Crystal record: ScPt2Ge (Cmcm)

This crystal was derived from ScPt2Si (Cmcm) by replacing Si by Ge.

The geometry is from r2SCAN (our DFT code, 500 eV cutoff) under symmetry constraints. Values from the hybrid HSE06 (our DFT code) and the machine-learned potential PET-OMAD-S follow a separate relaxation.

Computing times, on virtual CPUs of a shared AMD EPYC server
Method | k-points | One run
r2SCAN (our DFT code) | 10×10×5 | 77 s on 1 CPU
rSCAN (VASP) | 10×10×5 | not given
MS1 (VASP) | 10×10×5 | not given
HSE06 (our DFT code) | 8×8×4 | 57 s on 6 CPUs
PET-OMAD-S | n/a | under 1 s on 1 CPU
One run is the wall time to compute the 8-atom cell from scratch, at fixed geometry with those k-points, plus any analysis of its bands, orbitals and charges, which differs between methods.

HSE06 tends to make a metal's bands too wide and its moments too large, so a GGA is often nearer to measurement. The density of states is a broadened average over interpolated bands, and can be 20% or more from the value at the Fermi level itself.

The crystal is orthorhombic (Cmcm). Its primitive cell in extended XYZ format, in Å:
8
Lattice="1.8227 -5.1395 0 1.8227 5.1395 0 0 0 7.1034" pbc="T T T"
Ge 1.823 2.668 1.776
Ge 1.823 -2.668 5.328
Sc 1.823 -4.741 1.776
Sc 1.823 4.741 5.328
Pt 1.823 -1.346 0.352
Pt 1.823 1.346 6.751
Pt 1.823 1.346 3.904
Pt 1.823 -1.346 3.2

Formation energy (eV/atom): r2SCAN gives −1.054, HSE06 gives −1.168, PET-OMAD-S gives −1.012
Volume per atom (Å³): r2SCAN gives 16.64, HSE06 gives 16.55, PET-OMAD-S gives 16.32
Bulk modulus (GPa): r2SCAN gives 171, HSE06 gives 174, PET-OMAD-S gives 167
Density of states within 0.4 eV of E_F (states/eV per atom): r2SCAN gives 0.28, HSE06 gives 0.21
Shear modulus (GPa): r2SCAN gives 62, HSE06 gives 73, PET-OMAD-S gives 67
Debye temperature from elasticity (K): r2SCAN gives 289, HSE06 gives 314, PET-OMAD-S gives 300

It has no band gap in r2SCAN, and the states at the Fermi level are mainly Pt d and Sc d. It has none in HSE06 either.

At 0 K, PBEsol in our DFT code finds no imaginary vibration at the zone centre.